Trigonal Cs2Zn2AsP from first principles

Cs2Zn2AsP was derived from CsZnAs (P63/mmc) by making a 2 + 2 superlattice of As and P (0001) planes (on the ordered crystal's own axes).

We optimised the atoms and lattice with plane-wave PBEsol in VASP, keeping the symmetry. We then ran the hybrid HSE06 (VASP) and the hybrid r2SCANh (VASP) on the result. For comparison we relaxed it with the machine-learned potential PET-OMAD-S.

Computing times, on virtual CPUs of a shared Intel Xeon server
Method | k-points | One run
PBEsol (VASP) | 7×7×1 | 2.6 min on 1 CPU
r2SCANh (VASP) | 4×4×1 | 98 s on 16 CPUs
HSE06 (VASP) | 4×4×1 | 1.8 min on 16 CPUs
PET-OMAD-S | n/a | under 1 s on 1 CPU
One run is the wall time to compute the 12-atom cell from scratch, at fixed geometry with those k-points, plus any analysis of its bands, orbitals and charges, which differs between methods.

The formation energy's elemental references include orthorhombic P. r2SCANh is a global hybrid on r2SCAN.

data_Cs2Zn2AsP
_symmetry_space_group_name_H-M 'P-3m1'
_symmetry_Int_Tables_number 164
_cell_length_a 4.155
_cell_length_b 4.155
_cell_length_c 23.021
_cell_angle_alpha 90
_cell_angle_beta 90
_cell_angle_gamma 120
loop_
_atom_site_label
_atom_site_fract_x
_atom_site_fract_y
_atom_site_fract_z
Zn1 0.6667 0.3333 0.1265
Zn2 0.3333 0.6667 0.3765
P1 0.6667 0.3333 0.3765
As1 0.3333 0.6667 0.1265
Cs1 0 0 0
Cs2 0 0 0.5
Cs3 0 0 0.2529

At 0 K, PBEsol finds no imaginary vibration at the zone centre.

Property | Method and value
Band gap (eV) | PBEsol gives 0.28, HSE06 gives 0.99, r2SCANh gives 1.08
Formation energy (eV/atom) | PBEsol gives −0.403, PET-OMAD-S gives −0.412
Volume per atom (Å³) | PBEsol gives 28.68, PET-OMAD-S gives 28.63
Bulk modulus (GPa) | PBEsol gives 36, PET-OMAD-S gives 33
Shear modulus (GPa) | PBEsol gives 24, PET-OMAD-S gives 24
Debye temperature from elasticity (K) | PBEsol gives 239, PET-OMAD-S gives 238